Computed properties of Cs4SnPb3Cl12 (Im-3m)

Cs4SnPb3Cl12 was derived from CsPbBr3 (Pm-3m) by replacing Br by Cl, then replacing 25% of the Pb by Sn in an ordered pattern.

PBEsol: plane-wave DFT (VASP), gave the structure
MACE-MPA-0: machine-learned potential, relaxed for itself

Computing times, on virtual CPUs of a shared server
Method | k-points | One run
PBEsol (VASP) | 3×3×3 | 6.9 min on 1 CPU
MACE-MPA-0 | n/a | under 1 s on 1 CPU
One run is the wall time to compute the 20-atom cell from scratch, at fixed geometry with those k-points, plus any analysis of its bands, orbitals and charges, which differs between methods.

A machine-learned potential finds that this structure, once disturbed, distorts and gains at least 9 meV per atom. Spin-orbit coupling is left out of the properties listed below, though the crystal holds Pb.

data_Cs4SnPb3Cl12
_symmetry_space_group_name_H-M 'Im-3m'
_symmetry_Int_Tables_number 229
_cell_length_a 11.181
_cell_length_b 11.181
_cell_length_c 11.181
_cell_angle_alpha 90
_cell_angle_beta 90
_cell_angle_gamma 90
loop_
_atom_site_label
_atom_site_fract_x
_atom_site_fract_y
_atom_site_fract_z
Cl1 0 0 0.2472
Cl2 0 0.25 0.5
Cs1 0.25 0.25 0.25
Sn1 0 0 0
Pb1 0 0 0.5

Sn has 6 Cl at 2.76 Å; Pb has 6 Cl at 2.80 to 2.83 Å.

Property | Method and value
Band gap (eV) | PBEsol gives 1.44
Formation energy (eV/atom) | PBEsol gives −1.527, MACE-MPA-0 gives −1.625
Volume per atom (Å³) | PBEsol gives 34.95, MACE-MPA-0 gives 37.51
Bulk modulus (GPa) | MACE-MPA-0 gives 22
Harmonic-mean electron mass (m_e) | PBEsol gives 0.229
Harmonic-mean hole mass (m_e) | PBEsol gives 0.15

In PBEsol the gap is direct in this ordered cell; the valence edge is mainly Cl p and Pb s; the conduction edge is mainly Pb p and Sn p.

At 0 K, MACE-MPA-0 finds it unstable, with imaginary vibration at the zone centre (down to 41i cm⁻¹).